Relaxed structures: CdZn2STe2

In CdZn2STe2, every S atom was replaced by O or Se. Each began in the structure of CdZn2STe2, and the atoms and the lattice relaxed within its symmetry.

CdZn2STe2 (Cm), relaxed in LDA (CP2K):
{"group": "Cm", "cell": {"a": 13.905, "b": 4.165, "c": 5.913, "beta": 114.5}, "sites": [["Cd", "2a", 0.3194, 0, 0.7974], ["S", "2a", 0.1575, 0, 0.3899], ["Te", "2a", 0.0111, 0.5, 0.7527], ["Te", "2a", 0.3326, 0.5, 0.1149], ["Zn", "2a", 0.0164, 0, 0.4968], ["Zn", "2a", 0.163, 0.5, 0.1982]]}

CdZn2OTe2 (Cm), unstable to distortion according to a learned potential, relaxed in PBEsol (our DFT code):
{"group": "Cm", "cell": {"a": 13.467, "b": 4.016, "c": 5.451, "beta": 112.01}, "sites": [["Cd", "2a", 0.3024, 0, 0.7484], ["O", "2a", 0.1571, 0, 0.3882], ["Te", "2a", 0.0139, 0.5, 0.7652], ["Te", "2a", 0.333, 0.5, 0.1237], ["Zn", "2a", 0.032, 0, 0.4821], ["Zn", "2a", 0.1615, 0.5, 0.2424]]}

CdZn2SeTe2 (Cm), relaxed in LDA (CP2K):
{"group": "Cm", "cell": {"a": 14.116, "b": 4.239, "c": 6.021, "beta": 114.88}, "sites": [["Cd", "2a", 0.3245, 0, 0.8098], ["Se", "2a", 0.158, 0, 0.3927], ["Te", "2a", 0.0099, 0.5, 0.75], ["Te", "2a", 0.3329, 0.5, 0.1125], ["Zn", "2a", 0.0108, 0, 0.5], ["Zn", "2a", 0.1638, 0.5, 0.1849]]}

CdZn2SeTe2 (Cm), held on the lattice of CdZn2STe2, relaxed in r2SCAN (our DFT code):
{"group": "Cm", "cell": {"a": 14.119, "b": 4.232, "c": 6.001, "beta": 114.43}, "sites": [["Cd", "2a", 0.324, 0, 0.8077], ["Se", "2a", 0.158, 0, 0.3925], ["Te", "2a", 0.0105, 0.5, 0.7516], ["Te", "2a", 0.3334, 0.5, 0.1138], ["Zn", "2a", 0.0104, 0, 0.4996], ["Zn", "2a", 0.1638, 0.5, 0.1849]]}

CdZn2SeTe2 (Cm), held on the lattice of CdZn2STe2, relaxed in PBEsol (our DFT code):
{"group": "Cm", "cell": {"a": 14.002, "b": 4.196, "c": 5.954, "beta": 114.55}, "sites": [["Cd", "2a", 0.3242, 0, 0.808], ["Se", "2a", 0.1582, 0, 0.3926], ["Te", "2a", 0.0101, 0.5, 0.7514], ["Te", "2a", 0.3333, 0.5, 0.1132], ["Zn", "2a", 0.0104, 0, 0.4997], ["Zn", "2a", 0.1638, 0.5, 0.1851]]}
